Relaxed structures: NiSi2

In NiSi2, one Ni atom in 8 was replaced by Be or Sc. All runs used one cell of 24 atoms, in which the atoms and the lattice relaxed.

NiSi2 (Fm-3m), relaxed in HSEsol (our DFT code):
{"group": "Fm-3m", "cell": {"a": 5.349}, "sites": [["Ni", "4a", 0, 0, 0], ["Si", "8c", 0.25, 0.25, 0.25]]}

Be substituting for Ni in NiSi2 (Fm-3m), 1 in 8, relaxed in r2SCAN (our DFT code):
{"group": "Fm-3m", "cell": {"a": 10.794}, "sites": [["Be", "4a", 0, 0, 0], ["Ni", "4b", 0, 0, 0.5], ["Ni", "24d", 0, 0.25, 0.25], ["Si", "32f", 0.1248, 0.1248, 0.1248], ["Si", "32f", 0.1248, 0.1248, 0.3752]]}

Be substituting for Ni in NiSi2 (Fm-3m), 1 in 8, relaxed in PBEsol (our DFT code):
{"group": "Fm-3m", "cell": {"a": 10.798}, "sites": [["Be", "4a", 0, 0, 0], ["Ni", "4b", 0, 0, 0.5], ["Ni", "24d", 0, 0.25, 0.25], ["Si", "32f", 0.1247, 0.1247, 0.1247], ["Si", "32f", 0.1248, 0.1248, 0.3752]]}

Be substituting for Ni in NiSi2 (Fm-3m), 1 in 8, relaxed in rMS-RPBEl (VASP):
{"group": "Fm-3m", "cell": {"a": 10.835}, "sites": [["Be", "4a", 0, 0, 0], ["Ni", "4b", 0, 0, 0.5], ["Ni", "24d", 0, 0.25, 0.25], ["Si", "32f", 0.1248, 0.1248, 0.1248], ["Si", "32f", 0.1248, 0.1248, 0.3752]]}

Be substituting for Ni in NiSi2 (Fm-3m), 1 in 8, relaxed in HSE06 (our DFT code):
{"group": "Fm-3m", "cell": {"a": 10.788}, "sites": [["Be", "4a", 0, 0, 0], ["Ni", "4b", 0, 0, 0.5], ["Ni", "24d", 0, 0.25, 0.25], ["Si", "32f", 0.1247, 0.1247, 0.1247], ["Si", "32f", 0.1248, 0.1248, 0.3752]]}

Be substituting for Ni in NiSi2 (Fm-3m), 1 in 8, relaxed in HSEsol (our DFT code):
{"group": "Fm-3m", "cell": {"a": 10.719}, "sites": [["Be", "4a", 0, 0, 0], ["Ni", "4b", 0, 0, 0.5], ["Ni", "24d", 0, 0.25, 0.25], ["Si", "32f", 0.1248, 0.1248, 0.3752], ["Si", "32f", 0.1248, 0.1248, 0.1248]]}

Sc substituting for Ni in NiSi2 (Fm-3m), 1 in 8, relaxed in r2SCAN (our DFT code):
{"group": "I-42m", "cell": {"a": 7.796, "c": 10.882}, "sites": [["Ni", "2b", 0, 0, 0.5], ["Ni", "4c", 0, 0.5, 0], ["Ni", "8i", 0.2162, 0.2162, 0.7727], ["Sc", "2a", 0, 0, 0], ["Si", "16j", 0.014, 0.2486, 0.3743], ["Si", "16j", 0.0452, 0.2713, 0.1348]]}

Sc substituting for Ni in NiSi2 (Fm-3m), 1 in 8, relaxed in PBEsol (our DFT code):
{"group": "I-42m", "cell": {"a": 7.798, "c": 10.824}, "sites": [["Ni", "2b", 0, 0, 0.5], ["Ni", "4c", 0, 0.5, 0], ["Ni", "8i", 0.2154, 0.2154, 0.7731], ["Sc", "2a", 0, 0, 0], ["Si", "16j", 0.0146, 0.2486, 0.3743], ["Si", "16j", 0.0451, 0.2712, 0.134]]}

Sc substituting for Ni in NiSi2 (Fm-3m), 1 in 8, relaxed in rMS-RPBEl (VASP):
{"group": "I-42m", "cell": {"a": 7.811, "c": 10.936}, "sites": [["Ni", "2b", 0, 0, 0.5], ["Ni", "4c", 0, 0.5, 0], ["Ni", "8i", 0.2149, 0.2149, 0.7751], ["Sc", "2a", 0, 0, 0], ["Si", "16j", 0.0139, 0.2481, 0.374], ["Si", "16j", 0.0473, 0.2726, 0.1351]]}

Sc substituting for Ni in NiSi2 (Fm-3m), 1 in 8, relaxed in HSE06 (our DFT code):
{"group": "I-42m", "cell": {"a": 7.773, "c": 10.913}, "sites": [["Ni", "2b", 0, 0, 0.5], ["Ni", "4c", 0, 0.5, 0], ["Ni", "8i", 0.2176, 0.2176, 0.7756], ["Sc", "2a", 0, 0, 0], ["Si", "16j", 0.0117, 0.2476, 0.3739], ["Si", "16j", 0.0459, 0.2718, 0.1348]]}

Sc substituting for Ni in NiSi2 (Fm-3m), 1 in 8, relaxed in HSEsol (our DFT code):
{"group": "I-42m", "cell": {"a": 7.733, "c": 10.794}, "sites": [["Ni", "2b", 0, 0, 0.5], ["Ni", "4c", 0, 0.5, 0], ["Ni", "8i", 0.2168, 0.2168, 0.7745], ["Sc", "2a", 0, 0, 0], ["Si", "16j", 0.0129, 0.2479, 0.3741], ["Si", "16j", 0.0453, 0.2717, 0.1341]]}
